Relaxed structures: MoW3Se8

Biaxial strain was applied to a sheet of MoW3Se8 in its plane. Positive strain is tensile. Only the atoms relaxed in the strained cells.

A sheet of MoW3Se8, relaxed in r2SCAN (VASP):
12
Lattice="6.6359 0 0 -3.3179 5.7468 0 0 0 16.3309" pbc="T T F"
Se 1.658 0.957 6.504
Se 4.978 0.957 6.504
Se 0 3.831 6.508
Se 3.318 3.832 6.504
W 0 1.909 8.165
Mo 3.318 1.916 8.165
W -1.665 4.793 8.165
W 1.665 4.793 8.165
Se 1.658 0.957 9.827
Se 4.978 0.957 9.827
Se 0 3.831 9.823
Se 3.318 3.832 9.827

A sheet of MoW3Se8, relaxed in LDA (GPAW):
12
Lattice="6.4898 0 0 -3.2449 5.6204 0 0 0 16.3309" pbc="T T F"
Se 1.624 0.938 6.504
Se 4.865 0.938 6.504
Se 0 3.747 6.505
Se 3.245 3.745 6.504
W 0 1.869 8.165
Mo 3.245 1.873 8.165
W -1.627 4.686 8.165
W 1.627 4.686 8.165
Se 1.624 0.938 9.827
Se 4.865 0.938 9.827
Se 0 3.747 9.826
Se 3.245 3.745 9.827

A sheet of MoW3Se8, +1% biaxial strain in its plane, relaxed in r2SCAN (VASP):
12
Lattice="6.7023 0 0 -3.3511 5.8044 0 0 0 16.3309" pbc="T T F"
Se 1.674 0.966 6.516
Se 5.028 0.966 6.516
Se 0 3.87 6.52
Se 3.351 3.872 6.516
W 0 1.927 8.165
Mo 3.351 1.935 8.165
W -1.682 4.841 8.165
W 1.682 4.841 8.165
Se 1.674 0.966 9.815
Se 5.028 0.966 9.815
Se 0 3.87 9.811
Se 3.351 3.872 9.815

A sheet of MoW3Se8, +1% biaxial strain in its plane, relaxed in PBEsol (VASP):
12
Lattice="6.6096 0 0 -3.3048 5.7241 0 0 0 16.3309" pbc="T T F"
Se 1.654 0.955 6.505
Se 4.956 0.955 6.505
Se 0 3.816 6.506
Se 3.305 3.814 6.505
W 0 1.903 8.165
Mo 3.305 1.908 8.165
W -1.657 4.773 8.165
W 1.657 4.773 8.165
Se 1.654 0.955 9.826
Se 4.956 0.955 9.826
Se 0 3.816 9.825
Se 3.305 3.814 9.826

A sheet of MoW3Se8, +2% biaxial strain in its plane, relaxed in r2SCAN (VASP):
12
Lattice="6.7687 0 0 -3.3843 5.8618 0 0 0 16.3309" pbc="T T F"
Se 1.689 0.975 6.527
Se 5.079 0.975 6.527
Se 0 3.908 6.531
Se 3.384 3.911 6.527
W 0 1.946 8.165
Mo 3.384 1.954 8.165
W -1.699 4.889 8.165
W 1.699 4.889 8.165
Se 1.689 0.975 9.804
Se 5.079 0.975 9.804
Se 0 3.908 9.8
Se 3.384 3.911 9.804

A sheet of MoW3Se8, +2% biaxial strain in its plane, relaxed in PBEsol (VASP):
12
Lattice="6.6751 0 0 -3.3375 5.7808 0 0 0 16.3309" pbc="T T F"
Se 1.669 0.964 6.517
Se 5.006 0.964 6.517
Se 0 3.854 6.518
Se 3.338 3.853 6.517
W 0 1.921 8.165
Mo 3.338 1.927 8.165
W -1.674 4.82 8.165
W 1.674 4.82 8.165
Se 1.669 0.964 9.814
Se 5.006 0.964 9.814
Se 0 3.854 9.813
Se 3.338 3.853 9.814

A sheet of MoW3Se8, +3% biaxial strain in its plane, relaxed in r2SCAN (VASP):
12
Lattice="6.835 0 0 -3.4175 5.9193 0 0 0 16.3309" pbc="T T F"
Se 1.705 0.984 6.537
Se 5.13 0.984 6.537
Se 0 3.946 6.542
Se 3.418 3.95 6.537
W 0 1.965 8.165
Mo 3.418 1.973 8.165
W -1.716 4.937 8.165
W 1.716 4.937 8.165
Se 1.705 0.984 9.793
Se 5.13 0.984 9.793
Se 0 3.946 9.789
Se 3.418 3.95 9.793

A sheet of MoW3Se8, +3% biaxial strain in its plane, relaxed in PBEsol (VASP):
12
Lattice="6.7405 0 0 -3.3702 5.8374 0 0 0 16.3309" pbc="T T F"
Se 1.685 0.973 6.528
Se 5.056 0.973 6.528
Se 0 3.892 6.53
Se 3.37 3.892 6.528
W 0 1.94 8.165
Mo 3.37 1.946 8.165
W -1.691 4.868 8.165
W 1.691 4.868 8.165
Se 1.685 0.973 9.802
Se 5.056 0.973 9.802
Se 0 3.892 9.801
Se 3.37 3.892 9.802

A sheet of MoW3Se8, +3% biaxial strain in its plane, relaxed in LDA (GPAW):
12
Lattice="6.6847 0 0 -3.3424 5.7892 0 0 0 16.3309" pbc="T T F"
Se 1.671 0.965 6.54
Se 5.014 0.965 6.54
Se 0 3.859 6.541
Se 3.342 3.86 6.54
W 0 1.924 8.165
Mo 3.342 1.93 8.165
W -1.676 4.827 8.165
W 1.676 4.827 8.165
Se 1.671 0.965 9.791
Se 5.014 0.965 9.791
Se 0 3.859 9.79
Se 3.342 3.86 9.791
